Relaxed structures: Ni2SbTe2

In Ni2SbTe2, every Ni atom was replaced by V or Cr. Each began in the structure of Ni2SbTe2, and the atoms and the lattice relaxed within its symmetry.

Ni2SbTe2 (P63/mmc), relaxed in LDA (SIESTA):
{"group": "P6_3/mmc", "cell": {"a": 3.865, "c": 15.434}, "sites": [["Ni", "4e", 0, 0, 0.1669], ["Sb", "2c", "1/3", "2/3", 0.25], ["Te", "4f", "1/3", "2/3", 0.5862]]}

V2SbTe2 (P63/mmc), spin-polarized, relaxed in LDA (SIESTA) (doubtful):
{"group": "P6_3/mmc", "cell": {"a": 3.523, "c": 19.875}, "sites": [["Sb", "2c", "1/3", "2/3", 0.25], ["Te", "4f", "1/3", "2/3", 0.5768], ["V", "4e", 0, 0, 0.1619]]}

Cr2SbTe2 (P63/mmc), spin-polarized, relaxed in LDA (SIESTA):
{"group": "P6_3/mmc", "cell": {"a": 3.839, "c": 17.626}, "sites": [["Cr", "4e", 0, 0, 0.1639], ["Sb", "2c", "1/3", "2/3", 0.25], ["Te", "4f", "1/3", "2/3", 0.5819]]}

V2SbTe2 (P63/mmc), held on the lattice of Ni2SbTe2, spin-polarized, relaxed in rev-vdW-DF2 (VASP):
{"group": "P6_3/mmc", "cell": {"a": 3.92, "c": 15.678}, "sites": [["Sb", "2c", "1/3", "2/3", 0.25], ["Te", "4f", "1/3", "2/3", 0.577], ["V", "4e", 0, 0, 0.166]]}

V2SbTe2 (P63/mmc), held on the lattice of Ni2SbTe2, spin-polarized, relaxed in LDA (SIESTA):
{"group": "P6_3/mmc", "cell": {"a": 3.865, "c": 15.43}, "sites": [["Sb", "2c", "1/3", "2/3", 0.25], ["Te", "4f", "1/3", "2/3", 0.5757], ["V", "4e", 0, 0, 0.1658]]}
